Relaxed structures: InGaAl2P4

Biaxial strain was applied to InGaAl2P4 in the (0001) plane. Positive strain is tensile. Indices refer to the conventional cell of the ordered crystal (P3m1). The atoms and the rest of the lattice relaxed, so that the only stress is the imposed one.

InGaAl2P4 (P3m1), relaxed in PBEsol (VASP):
{"group": "P3m1", "cell": {"a": 3.921, "c": 12.935}, "sites": [["Al", "1a", 0, 0, 0.7424], ["Al", "1c", "2/3", "1/3", 0.4998], ["Ga", "1a", 0, 0, 0.2576], ["In", "1c", "2/3", "1/3", 0.0023], ["P", "1a", 0, 0, 0.4408], ["P", "1a", 0, 0, 0.9248], ["P", "1c", "2/3", "1/3", 0.1987], ["P", "1c", "2/3", "1/3", 0.6836]]}

InGaAl2P4 (P3m1), relaxed in PW91 (GPAW):
{"group": "P3m1", "cell": {"a": 3.964, "c": 13.068}, "sites": [["Al", "1a", 0, 0, 0.7422], ["Al", "1c", "2/3", "1/3", 0.5008], ["Ga", "1a", 0, 0, 0.258], ["In", "1c", "2/3", "1/3", 0.001], ["P", "1a", 0, 0, 0.4426], ["P", "1a", 0, 0, 0.924], ["P", "1c", "2/3", "1/3", 0.1975], ["P", "1c", "2/3", "1/3", 0.6839]]}

InGaAl2P4 (P3m1), relaxed in r2SCAN (VASP):
{"group": "P3m1", "cell": {"a": 3.928, "c": 12.972}, "sites": [["Al", "1a", 0, 0, 0.7424], ["Al", "1c", "2/3", "1/3", 0.5002], ["Ga", "1a", 0, 0, 0.258], ["In", "1c", "2/3", "1/3", 0.0019], ["P", "1a", 0, 0, 0.4412], ["P", "1a", 0, 0, 0.9242], ["P", "1c", "2/3", "1/3", 0.1986], ["P", "1c", "2/3", "1/3", 0.6835]]}

InGaAl2P4 (P3m1), relaxed in LDA (SIESTA):
{"group": "P3m1", "cell": {"a": 3.904, "c": 12.897}, "sites": [["Al", "1a", 0, 0, 0.7424], ["Al", "1c", "2/3", "1/3", 0.4999], ["Ga", "1a", 0, 0, 0.2578], ["In", "1c", "2/3", "1/3", 0.0024], ["P", "1a", 0, 0, 0.441], ["P", "1a", 0, 0, 0.9247], ["P", "1c", "2/3", "1/3", 0.1984], ["P", "1c", "2/3", "1/3", 0.6835]]}

InGaAl2P4 (P3m1), -1.5% biaxial strain in the (0001) plane, relaxed in PBEsol (VASP):
{"group": "P3m1", "cell": {"a": 3.863, "c": 13.034}, "sites": [["Al", "1a", 0, 0, 0.7432], ["Al", "1c", "2/3", "1/3", 0.5005], ["Ga", "1a", 0, 0, 0.2584], ["In", "1c", "2/3", "1/3", 0.0038], ["P", "1a", 0, 0, 0.4397], ["P", "1a", 0, 0, 0.9238], ["P", "1c", "2/3", "1/3", 0.1981], ["P", "1c", "2/3", "1/3", 0.6825]]}

InGaAl2P4 (P3m1), +1.5% biaxial strain in the (0001) plane, relaxed in PBEsol (VASP):
{"group": "P3m1", "cell": {"a": 3.98, "c": 12.842}, "sites": [["Al", "1a", 0, 0, 0.7417], ["Al", "1c", "2/3", "1/3", 0.4992], ["Ga", "1a", 0, 0, 0.2569], ["In", "1c", "2/3", "1/3", 0.0009], ["P", "1a", 0, 0, 0.4418], ["P", "1a", 0, 0, 0.9258], ["P", "1c", "2/3", "1/3", 0.1991], ["P", "1c", "2/3", "1/3", 0.6845]]}

InGaAl2P4 (P3m1), +3% biaxial strain in the (0001) plane, relaxed in PBEsol (VASP):
{"group": "P3m1", "cell": {"a": 4.039, "c": 12.754}, "sites": [["Al", "1a", 0, 0, 0.7411], ["Al", "1c", "2/3", "1/3", 0.4987], ["Ga", "1a", 0, 0, 0.2563], ["In", "1c", "2/3", "1/3", 0.9995], ["P", "1a", 0, 0, 0.4428], ["P", "1a", 0, 0, 0.9267], ["P", "1c", "2/3", "1/3", 0.1995], ["P", "1c", "2/3", "1/3", 0.6855]]}

InGaAl2P4 (P3m1), +3% biaxial strain in the (0001) plane, relaxed in PW91 (GPAW):
{"group": "P3m1", "cell": {"a": 4.083, "c": 12.898}, "sites": [["Al", "1a", 0, 0, 0.7412], ["Al", "1c", "2/3", "1/3", 0.4997], ["Ga", "1a", 0, 0, 0.2567], ["In", "1c", "2/3", "1/3", 0.9984], ["P", "1a", 0, 0, 0.4442], ["P", "1a", 0, 0, 0.9259], ["P", "1c", "2/3", "1/3", 0.1984], ["P", "1c", "2/3", "1/3", 0.6856]]}

InGaAl2P4 (P3m1), +3% biaxial strain in the (0001) plane, relaxed in r2SCAN (VASP):
{"group": "P3m1", "cell": {"a": 4.046, "c": 12.811}, "sites": [["Al", "1a", 0, 0, 0.7414], ["Al", "1c", "2/3", "1/3", 0.4992], ["Ga", "1a", 0, 0, 0.2568], ["In", "1c", "2/3", "1/3", 0.9993], ["P", "1a", 0, 0, 0.4428], ["P", "1a", 0, 0, 0.9261], ["P", "1c", "2/3", "1/3", 0.1992], ["P", "1c", "2/3", "1/3", 0.6852]]}

InGaAl2P4 (P3m1), +3% biaxial strain in the (0001) plane, relaxed in LDA (SIESTA):
{"group": "P3m1", "cell": {"a": 4.021, "c": 12.719}, "sites": [["Al", "1a", 0, 0, 0.7411], ["Al", "1c", "2/3", "1/3", 0.4987], ["Ga", "1a", 0, 0, 0.2564], ["In", "1c", "2/3", "1/3", 0.9997], ["P", "1a", 0, 0, 0.4429], ["P", "1a", 0, 0, 0.9266], ["P", "1c", "2/3", "1/3", 0.1993], ["P", "1c", "2/3", "1/3", 0.6854]]}

InGaAl2P4 (P3m1), +3% biaxial strain in the (0001) plane, other dimensions held, relaxed in PBEsol (VASP):
{"group": "P3m1", "cell": {"a": 4.039, "c": 12.935}, "sites": [["Al", "1a", 0, 0, 0.7418], ["Al", "1c", "2/3", "1/3", 0.4993], ["Ga", "1a", 0, 0, 0.2568], ["In", "1c", "2/3", "1/3", 0], ["P", "1a", 0, 0, 0.4421], ["P", "1a", 0, 0, 0.9263], ["P", "1c", "2/3", "1/3", 0.1989], ["P", "1c", "2/3", "1/3", 0.6848]]}
